Relaxed structures: RhMn3Ag2

In RhMn3Ag2, every Rh atom was replaced by Cu, Ru or Ir. Each began in the structure of RhMn3Ag2, and the atoms and the lattice relaxed within its symmetry.

RhMn3Ag2 (Pm), spin-polarized, relaxed in r2SCAN:
{"group": "Pm", "cell": {"a": 4.735, "b": 4.634, "c": 4.878, "beta": 118.99}, "sites": [["Ag", "1b", 0.3639, 0.5, 0.6751], ["Ag", "1b", 0.6914, 0.5, 0.3389], ["Mn", "1a", 0.6388, 0, 0.9992], ["Mn", "1a", 0.9747, 0, 0.6622], ["Mn", "1b", 0.0408, 0.5, 0.018], ["Rh", "1a", 0.2904, 0, 0.3066]]}

RhMn3Ag2 (Pm), spin-polarized, relaxed in HSE06 (doubtful):
{"group": "Pm", "cell": {"a": 4.815, "b": 4.726, "c": 4.941, "beta": 118.88}, "sites": [["Ag", "1b", 0.3607, 0.5, 0.6743], ["Ag", "1b", 0.688, 0.5, 0.3415], ["Mn", "1a", 0.641, 0, 0.9989], ["Mn", "1a", 0.977, 0, 0.6564], ["Mn", "1b", 0.0433, 0.5, 0.0261], ["Rh", "1a", 0.29, 0, 0.3027]]}

CuMn3Ag2 (Pm), spin-polarized, relaxed in r2SCAN:
{"group": "Pm", "cell": {"a": 4.698, "b": 4.591, "c": 4.861, "beta": 118.83}, "sites": [["Ag", "1b", 0.3678, 0.5, 0.665], ["Ag", "1b", 0.6979, 0.5, 0.3315], ["Cu", "1a", 0.2921, 0, 0.3223], ["Mn", "1a", 0.6302, 0, 0.0013], ["Mn", "1a", 0.9672, 0, 0.672], ["Mn", "1b", 0.0449, 0.5, 0.0078]]}

CuMn3Ag2 (Pm), spin-polarized, relaxed in HSE06:
{"group": "Pm", "cell": {"a": 4.706, "b": 4.672, "c": 5.048, "beta": 117.68}, "sites": [["Ag", "1b", 0.3923, 0.5, 0.6683], ["Ag", "1b", 0.7208, 0.5, 0.3306], ["Cu", "1a", 0.2699, 0, 0.3212], ["Mn", "1a", 0.6087, 0, 0.0037], ["Mn", "1a", 0.9406, 0, 0.6617], ["Mn", "1b", 0.0677, 0.5, 0.0146]]}

IrMn3Ag2 (Pm), spin-polarized, relaxed in r2SCAN:
{"group": "Pm", "cell": {"a": 4.726, "b": 4.646, "c": 4.868, "beta": 119.02}, "sites": [["Ag", "1b", 0.3658, 0.5, 0.6772], ["Ag", "1b", 0.693, 0.5, 0.3406], ["Ir", "1a", 0.2877, 0, 0.3039], ["Mn", "1a", 0.6371, 0, 0.9968], ["Mn", "1a", 0.9721, 0, 0.6589], ["Mn", "1b", 0.0442, 0.5, 0.0225]]}

IrMn3Ag2 (Pm), spin-polarized, relaxed in HSE06 (doubtful):
{"group": "Pm", "cell": {"a": 4.798, "b": 4.721, "c": 4.936, "beta": 118.88}, "sites": [["Ag", "1b", 0.3633, 0.5, 0.6743], ["Ag", "1b", 0.6899, 0.5, 0.3415], ["Ir", "1a", 0.2879, 0, 0.3023], ["Mn", "1a", 0.638, 0, 0.9972], ["Mn", "1a", 0.973, 0, 0.6553], ["Mn", "1b", 0.0479, 0.5, 0.0293]]}
